Relaxed structures: TiN

Films of TiN with (110) faces were cut to different thicknesses. Each has the bulk's composition, and bare surfaces. The in-plane lattice was held at the bulk's, and all atoms relaxed.

The (110) surface of TiN (Fm-3m), 10.5 Å film, relaxed in PBE (VASP):
14
Lattice="3.0047 0 0 0 4.2493 0 0 0 22.0101" pbc="T T F"
N 1.502 0 6.533
Ti 1.502 2.125 6.671
Ti 0 0 7.914
N 0 2.125 7.977
N 1.502 0 9.52
Ti 1.502 2.125 9.48
Ti 0 0 11.005
N 0 2.125 11.005
N 1.502 0 12.49
Ti 1.502 2.125 12.53
N 0 2.125 14.033
Ti 0 0 14.096
Ti 1.502 2.125 15.339
N 1.502 0 15.477

The (110) surface of TiN (Fm-3m), 13.5 Å film, relaxed in PBE (VASP):
18
Lattice="3.0047 0 0 0 4.2493 0 0 0 25.0134" pbc="T T F"
N 1.502 0 6.53
Ti 1.502 2.125 6.679
Ti 0 0 7.897
N 0 2.125 7.977
N 1.502 0 9.515
Ti 1.502 2.125 9.489
Ti 0 0 11.033
N 0 2.125 11.004
N 1.502 0 12.507
Ti 1.502 2.125 12.507
Ti 0 0 13.981
N 0 2.125 14.009
N 1.502 0 15.498
Ti 1.502 2.125 15.525
N 0 2.125 17.036
Ti 0 0 17.116
Ti 1.502 2.125 18.335
N 1.502 0 18.483
